TaIr2Al3 (P4/mmm)

This crystal was modelled from NbCo2Al3 (P4/mmm) by replacing Nb by Ta, then replacing Co by Ir.

The geometry is from r2SCAN (VASP, 450 eV cutoff) under symmetry constraints. Values from PBEsol (VASP) and the machine-learned potential PET-OMat-S follow a separate relaxation.

Computing times, on virtual CPUs of a shared AMD EPYC server
Method | k-points | One run
r2SCAN (VASP) | 12×12×4 | 5.1 min on 1 CPU
PBEsol (VASP) | 12×12×4 | 73 s on 1 CPU
MS0 (VASP) | 12×12×4 | 4.9 min on 1 CPU
PET-OMat-S | n/a | under 1 s on 1 CPU
One run is the wall time to compute the 6-atom cell from scratch, at fixed geometry with those k-points, plus any analysis of its bands, orbitals and charges, which differs between methods.

The density of states is a broadened average over interpolated bands, and can be 20% or more from the value at the Fermi level itself.

data_TaIr2Al3
_symmetry_space_group_name_H-M 'P4/mmm'
_symmetry_Int_Tables_number 123
_cell_length_a 2.94
_cell_length_b 2.94
_cell_length_c 10.042
_cell_angle_alpha 90
_cell_angle_beta 90
_cell_angle_gamma 90
loop_
_atom_site_label
_atom_site_fract_x
_atom_site_fract_y
_atom_site_fract_z
Al1 0.5 0.5 0.5
Al2 0.5 0.5 0.1948
Ir1 0 0 0.3463
Ta1 0 0 0

At 0 K, PET-OMat-S finds no imaginary vibration in a supercell of 24 atoms.

Property | r2SCAN | PBEsol | PET-OMat-S
Formation energy (eV/atom) | −0.813 | −0.710 | −0.708
Volume per atom (Å³) | 14.47 | 14.37 | 14.75
Bulk modulus (GPa) | n/a | n/a | 196
Density of states at E_F (states/eV per atom) | 0.18 | 0.21 | n/a

It has no band gap in r2SCAN, and the states at the Fermi level are mainly Ta d and Ir d.